Mg3Zn4O7 (Imm2)

The starting structure is that of ZnO (F-43m), with 3/7 of the Zn replaced by Mg in one ordered arrangement.

How was it computed?
Structure relaxed by PBEsol in the program Quantum ESPRESSO. Relaxed separately: the machine-learned potential MACE-MPA-0+D3(BJ).

Computing times, on virtual CPUs of a shared server
Method | k-points | One run
PBEsol (Quantum ESPRESSO) | 8×8×8 | 3.2 min on 16 CPUs
MACE-MPA-0+D3(BJ) | n/a | 1.1 s on 1 CPU
One run is the wall time to compute the 14-atom cell from scratch, at fixed geometry with those k-points, plus any analysis of its bands, orbitals and charges, which differs between methods.

In PBEsol, the valence edge lies off the points of symmetry and was only roughly located, which at times puts the hole mass 10% or more off.

Where are the atoms?
{"space_group": "Imm2 (No. 44)", "abc_angstrom": [3.234, 22.518, 4.546], "angles": [90, 90, 90], "sites": [["O", "4d", 0, 0.2848, 0.2491], ["O", "4d", 0, 0.1431, 0.2507], ["O", "4d", 0, 0.4288, 0.2505], ["O", "2a", 0, 0, 0.2532], ["Mg", "4d", 0, 0.2137, 0.9946], ["Mg", "2b", 0.5, 0, 0.4977], ["Zn", "4d", 0, 0.3569, 0.0029], ["Zn", "4d", 0, 0.0714, 0.0017]]}

Mg has 4 O at 1.96 to 1.97 Å; Zn has 4 O at 1.97 to 1.98 Å.

What does the calculation predict?
Property | PBEsol | MACE-MPA-0+D3(BJ)
Band gap (eV) | 1.57 | n/a
Formation energy (eV/atom) | −1.977 | −2.113
Volume per atom (Å³) | 11.82 | 12.02
Bulk modulus (GPa) | n/a | 132
Harmonic-mean electron mass (m_e) | 0.248 | n/a
Harmonic-mean hole mass (m_e) | 1.16 | n/a

In PBEsol the gap is nearly direct; the valence edge is mainly O p and Zn d; the conduction edge is mainly Zn s and O s.

What is known of its stability?
At 0 K, MACE-MPA-0+D3(BJ) finds no imaginary vibration in a supercell of 56 atoms.